MgHg2Zn3Te6 (Cm)

The starting structure is that of ZnTe (P6_3mc), with 1/6 of the Zn replaced by Mg and 1/3 of the Zn replaced by Hg in one ordered arrangement.

Quantum ESPRESSO relaxed the cell in PBEsol, with GBRV 1.5 ultrasoft PBEsol pseudopotentials, cutoffs of 45 Ry for the orbitals and 360 Ry for the density, and Gaussian smearing of 0.02 eV. A copy was also relaxed with the machine-learned potential SevenNet-0.

Computing times, on virtual CPUs of a shared Intel Xeon server
Method | k-points | One run
PBEsol (Quantum ESPRESSO) | 6×4×6 | 2.4 min on 16 CPUs
rSCAN (VASP) | 6×4×6 | not given
SevenNet-0 | n/a | under 1 s on 1 CPU
One run is the wall time to compute the 12-atom cell from scratch, at fixed geometry with those k-points, plus any analysis of its bands, orbitals and charges, which differs between methods.

The crystal is monoclinic (Cm). Its primitive cell in extended XYZ format, in Å:
12
Lattice="0 4.4217 0 -0.0114 0 7.2749 11.5598 -2.2109 -0.0181" pbc="T T T"
Mg 1.39 2.211 3.615
Zn 2.686 0 0.013
Zn 5.111 0 3.64
Zn 6.31 2.211 -0.005
Te 10.326 0 4.448
Te 1.458 2.211 0.838
Te 2.68 0 4.642
Te 5.158 0 0.967
Te 6.228 2.211 4.608
Te 8.812 2.211 0.816
Hg 10.309 0 7.247
Hg 8.836 2.211 3.618

Mg has 4 Te at 2.76 to 2.78 Å; Zn has 4 Te at 2.63 to 2.68 Å; Hg has 4 Te at 2.79 to 2.83 Å.

Method | Formation energy (eV/atom) | Bulk modulus (GPa)
PBEsol | −0.349 | n/a
SevenNet-0 | −0.447 | 38

At 0 K, SevenNet-0 finds no imaginary vibration in a supercell of 24 atoms.